Relaxed structures: CsGaAsH

In CsGaAsH, every Cs atom was replaced by Na or K. Each began in the structure of CsGaAsH, and the atoms and the lattice relaxed within its symmetry.

CsGaAsH (P3m1), relaxed in PBEsol (Quantum ESPRESSO):
{"group": "P3m1", "cell": {"a": 4.124, "c": 6.457}, "sites": [["As", "1c", "2/3", "1/3", 0.5846], ["Cs", "1a", 0, 0, 0.0035], ["Ga", "1b", "1/3", "2/3", 0.4623], ["H", "1b", "1/3", "2/3", 0.2101]]}

CsGaAsH (P3m1), relaxed in LDA (GPAW):
{"group": "P3m1", "cell": {"a": 4.093, "c": 6.379}, "sites": [["As", "1c", "2/3", "1/3", 0.5861], ["Cs", "1a", 0, 0, 0.0051], ["Ga", "1b", "1/3", "2/3", 0.4639], ["H", "1b", "1/3", "2/3", 0.2054]]}

CsGaAsH (P3m1), relaxed in r2SCAN+D3(BJ) (GPAW):
{"group": "P3m1", "cell": {"a": 4.125, "c": 6.589}, "sites": [["As", "1c", "2/3", "1/3", 0.5813], ["Cs", "1a", 0, 0, 0.0016], ["Ga", "1b", "1/3", "2/3", 0.4635], ["H", "1b", "1/3", "2/3", 0.2141]]}

NaGaAsH (P3m1), relaxed in PBEsol (Quantum ESPRESSO):
{"group": "P3m1", "cell": {"a": 3.942, "c": 5.436}, "sites": [["As", "1c", "2/3", "1/3", 0.6284], ["Ga", "1b", "1/3", "2/3", 0.4623], ["H", "1b", "1/3", "2/3", 0.1592], ["Na", "1a", 0, 0, 0.0106]]}

KGaAsH (P3m1), relaxed in PBEsol (Quantum ESPRESSO):
{"group": "P3m1", "cell": {"a": 4.045, "c": 5.882}, "sites": [["As", "1c", "2/3", "1/3", 0.6042], ["Ga", "1b", "1/3", "2/3", 0.462], ["H", "1b", "1/3", "2/3", 0.1831], ["K", "1a", 0, 0, 0.0112]]}

KGaAsH (P3m1), relaxed in LDA (GPAW):
{"group": "P3m1", "cell": {"a": 4.014, "c": 5.709}, "sites": [["As", "1c", "2/3", "1/3", 0.6087], ["Ga", "1b", "1/3", "2/3", 0.4635], ["H", "1b", "1/3", "2/3", 0.1727], ["K", "1a", 0, 0, 0.0156]]}

KGaAsH (P3m1), relaxed in r2SCAN+D3(BJ) (GPAW):
{"group": "P3m1", "cell": {"a": 4.045, "c": 5.838}, "sites": [["As", "1c", "2/3", "1/3", 0.6038], ["Ga", "1b", "1/3", "2/3", 0.4634], ["H", "1b", "1/3", "2/3", 0.1804], ["K", "1a", 0, 0, 0.0129]]}
